Computed properties of Co4Ga3Sn (R-3m)

The starting structure is a calculated one from the Alexandria database (agm005936981).

How was it computed?
Structure relaxed by r2SCAN in our DFT code. Relaxed separately: the hybrid HSE06 (our DFT code) and PBEsol (our DFT code).

Computing times, on virtual CPUs of a shared AMD EPYC server
Method | k-points | One run
r2SCAN (our DFT code) | 12×12×12 | 2.1 min on 2 CPUs
PBEsol (our DFT code) | 12×12×12 | 72 s on 2 CPUs
MVS (VASP) | 12×12×12 | not given
r2SCAN (our DFT code, second run) | 12×12×12 | 82 s on 2 CPUs
HSE06 (our DFT code) | 10×10×10 | 1.7 min on 16 CPUs
PBEsol+DMFT (w2dynamics) | 10×10×10 | not given
One run is the wall time to compute the 8-atom cell from scratch, at fixed geometry with those k-points, plus any analysis of its bands, orbitals and charges, which differs between methods. DMFT's k-points and times are for primitive cells, which can have fewer atoms, and one run covers its bands and all the iterations of its loop.

r2SCAN tends to overstate a metal's moments. HSE06 tends to make a metal's bands too wide and its moments too large, so a GGA is often nearer to measurement. Bulk Co4Ga3Sn was computed with parallel spins. At its relaxed geometry under PBEsol, one antiparallel start ends about 25 meV per magnetic atom higher, and no other order was tried. That test may not hold for r2SCAN, which finds much larger moments.

What does the calculation predict?
Property | Method and value
Formation energy (eV/atom) | r2SCAN gives −0.060, PBEsol gives −0.203
Spin moment per atom (μB) | r2SCAN gives 0.31, HSE06 gives 0.47, PBEsol gives 0.21
Volume per atom (Å³) | r2SCAN gives 12.53, PBEsol gives 12.36
Bulk modulus (GPa) | r2SCAN gives 170, PBEsol gives 180

It has no band gap in r2SCAN, and the states at the Fermi level are mainly Co d. It has none in HSE06 either. The hybrid HISS in our DFT code has no result, as it relaxes the parent to another structure. Dynamical mean-field theory (PBEsol+DMFT in w2dynamics; U = 7.3 eV and J = 0.88 eV on Co d) describes the paramagnet at 600 K. Such results depend on U and J. The paramagnet is a Fermi liquid. It has a mass enhancement of 1.7 and no large unscreened d moment.

What is known of its stability?
At 0 K, PBEsol finds no imaginary vibration at the zone centre.

Where are the atoms?
The crystal is trigonal (R-3m). Its primitive cell in POSCAR format:
Co4Ga3Sn
1.0
-2.0597 3.5676 0
2.0597 3.5676 0
-2.0597 -1.1892 -6.8187
Co Ga Sn
4 3 1
Direct
0.1206 0.7587 0.6381
0.8794 0.2413 0.3619
0.3733 0.2535 0.8802
0.6267 0.7465 0.1198
0 0 0
0.2542 0.4917 0.2375
0.7458 0.5083 0.7625
0.5 0 0.5